Relaxed structures: TiMnPt2

In TiMnPt2, every Ti atom was replaced by Sc, Nb or Hf. Each began in the structure of TiMnPt2, and the atoms and the lattice relaxed within its symmetry.

TiMnPt2 (I4/mmm), spin-polarized, relaxed in HSE12s:
{"group": "I4/mmm", "cell": {"a": 4.041, "c": 7.46}, "sites": [["Mn", "2b", 0, 0, 0.5], ["Pt", "4d", 0, 0.5, 0.25], ["Ti", "2a", 0, 0, 0]]}

ScMnPt2 (I4/mmm), spin-polarized, relaxed in HSE06:
{"group": "I4/mmm", "cell": {"a": 4.2, "c": 7.382}, "sites": [["Mn", "2b", 0, 0, 0.5], ["Pt", "4d", 0, 0.5, 0.25], ["Sc", "2a", 0, 0, 0]]}

NbMnPt2 (I4/mmm), spin-polarized, not the ground state, relaxed in PBEsol:
{"group": "I4/mmm", "cell": {"a": 3.862, "c": 7.902}, "sites": [["Mn", "2b", 0, 0, 0.5], ["Nb", "2a", 0, 0, 0], ["Pt", "4d", 0, 0.5, 0.25]]}

NbMnPt2 (I4/mmm), spin-polarized, not the ground state, relaxed in HSE06:
{"group": "I4/mmm", "cell": {"a": 3.982, "c": 7.852}, "sites": [["Mn", "2b", 0, 0, 0.5], ["Nb", "2a", 0, 0, 0], ["Pt", "4d", 0, 0.5, 0.25]]}

HfMnPt2 (I4/mmm), spin-polarized, relaxed in PBEsol:
{"group": "I4/mmm", "cell": {"a": 3.993, "c": 7.806}, "sites": [["Hf", "2a", 0, 0, 0], ["Mn", "2b", 0, 0, 0.5], ["Pt", "4d", 0, 0.5, 0.25]]}

HfMnPt2 (I4/mmm), spin-polarized, relaxed in HSE12s:
{"group": "I4/mmm", "cell": {"a": 4.16, "c": 7.67}, "sites": [["Hf", "2a", 0, 0, 0], ["Mn", "2b", 0, 0, 0.5], ["Pt", "4d", 0, 0.5, 0.25]]}

HfMnPt2 (I4/mmm), spin-polarized, relaxed in HSE06:
{"group": "I4/mmm", "cell": {"a": 4.12, "c": 7.744}, "sites": [["Hf", "2a", 0, 0, 0], ["Mn", "2b", 0, 0, 0.5], ["Pt", "4d", 0, 0.5, 0.25]]}

ScMnPt2 (I4/mmm), held on the lattice of TiMnPt2, spin-polarized, relaxed in r2SCAN:
{"group": "I4/mmm", "cell": {"a": 3.987, "c": 7.527}, "sites": [["Mn", "2b", 0, 0, 0.5], ["Pt", "4d", 0, 0.5, 0.25], ["Sc", "2a", 0, 0, 0]]}

ScMnPt2 (I4/mmm), held on the lattice of TiMnPt2, spin-polarized, relaxed in PBEsol:
{"group": "I4/mmm", "cell": {"a": 3.898, "c": 7.558}, "sites": [["Mn", "2b", 0, 0, 0.5], ["Pt", "4d", 0, 0.5, 0.25], ["Sc", "2a", 0, 0, 0]]}

ScMnPt2 (I4/mmm), held on the lattice of TiMnPt2, spin-polarized, relaxed in HSE06:
{"group": "I4/mmm", "cell": {"a": 4.022, "c": 7.491}, "sites": [["Mn", "2b", 0, 0, 0.5], ["Pt", "4d", 0, 0.5, 0.25], ["Sc", "2a", 0, 0, 0]]}
